Relaxed structures: FeZn

Films of FeZn were cut with (110) or (101) faces. Each has the bulk's composition, and bare surfaces. Indices refer to the conventional cell of the ordered crystal (P4/mmm). On the cubic axes of the simpler crystal in which Fe and Zn aren't told apart, (110) is of the type {100} and (101) is of the type {111}. The in-plane lattice was held at the bulk's, and all atoms relaxed.

The (110) surface of FeZn (P4/mmm), 10.7 Å film, spin-polarized, relaxed in PBEsol:
12
Lattice="3.7645 0 0 0 3.5718 0 0 0 21.9296" pbc="T T F"
Zn 1.882 0 6.43
Fe 0 1.786 6.666
Fe 0 0 8.259
Zn 1.882 1.786 8.304
Zn 1.882 0 10.069
Fe 0 1.786 10.082
Fe 0 0 11.848
Zn 1.882 1.786 11.86
Zn 1.882 0 13.626
Fe 0 1.786 13.671
Fe 0 0 15.264
Zn 1.882 1.786 15.499

The (101) surface of FeZn (P4/mmm), 10.5 Å film, spin-polarized, relaxed in PBEsol:
10
Lattice="4.5333 0 0 0 2.5257 0 0 0 21.3895" pbc="T T F"
Zn 0.822 1.263 6.354
Fe 3.064 0 6.614
Fe 1.719 0 8.582
Zn 4.016 1.263 8.606
Fe 0.312 0 10.695
Zn 2.579 1.263 10.695
Fe 3.438 0 12.807
Zn 1.141 1.263 12.784
Fe 2.093 0 14.775
Zn 4.335 1.263 15.035
